Cubic BaSrLuFeO6 from first principles

This crystal was built from Ba2LaFeO6 (Fm-3m) by replacing 50% of the Ba by Sr in an ordered pattern, then replacing La by Lu.

Method
PBEsol: plane-wave DFT (VASP), gave the structure
HSE06: hybrid DFT (VASP), at the PBEsol geometry
PBEsol+U: local-orbital DFT (SIESTA; U = 3.5 eV on Fe 3d), at the PBEsol geometry
MACE-MPA-0: machine-learned potential, relaxed for itself

Computing times, on virtual CPUs of a shared Intel Xeon server
Method | k-points | One run
PBEsol (VASP) | 7×7×7 | not given
PBEsol+U (SIESTA) | 7×7×7 | 3.2 min on 4 CPUs
r2SCAN (VASP) | 7×7×7 | not given
TM (VASP) | 7×7×7 | not given
SCAN0 (VASP) | 4×4×4 | not given
HSE06 (VASP) | 6×6×6 | not given
MACE-MPA-0 | n/a | under 1 s on 1 CPU
PBEsol+DMFT (w2dynamics) | 10×10×10 | not given
One run is the wall time to compute the 10-atom cell from scratch, at fixed geometry with those k-points, plus any analysis of its bands, orbitals and charges, which differs between methods. HSE06 (VASP) takes its exact exchange from every second k-point along each axis. DMFT's k-points and times are for primitive cells, which can have fewer atoms, and one run covers its bands and all the iterations of its loop.

The spins were started parallel, and another order may lie lower.

Structure
Cubic, F-43m (No. 216), with a = 8.006 Å
O 24f (0, 0, 0.268)
Fe 4b (0, 0, 1/2)
Sr 4d (1/4, 1/4, 3/4)
Ba 4c (1/4, 1/4, 1/4)
Lu 4a (0, 0, 0)

Lu has 6 O at 2.15 Å; Fe has 6 O at 1.86 Å.

Properties
Band gap (eV): PBEsol gives 0.21, HSE06 gives 1.78, PBEsol+U gives 0.63
Formation energy (eV/atom): PBEsol gives −2.581
Spin moment per atom (μB): PBEsol gives 0.30, HSE06 gives 0.30, PBEsol+U gives 0.30
Volume per atom (Å³): PBEsol gives 12.83, MACE-MPA-0 gives 13.71
Bulk modulus (GPa): MACE-MPA-0 gives 121

The PBEsol gap is so narrow that the bands may be crossed or inverted. SCAN0 typically makes a semiconductor's gap 0.7 eV too wide. The hybrid SCAN0 in the program VASP disagrees on the band gap, giving 2.53 eV. Dynamical mean-field theory (PBEsol+DMFT in w2dynamics; U = 7.2 eV and J = 0.82 eV on Fe d; a static U of 8 eV on O p; no 4f states) describes the paramagnet at 600 K. Such results depend on U and J, and a gap is typically 0.6 eV off. The paramagnet is an insulator, whose states are 12% Fe d just below the gap and 81% just above. It has a gap of about 1.8 eV and unscreened d moments of up to 2.9 μB.

Stability
At 0 K, MACE-MPA-0 finds it unstable, with imaginary vibration at the zone centre (down to 66i cm⁻¹).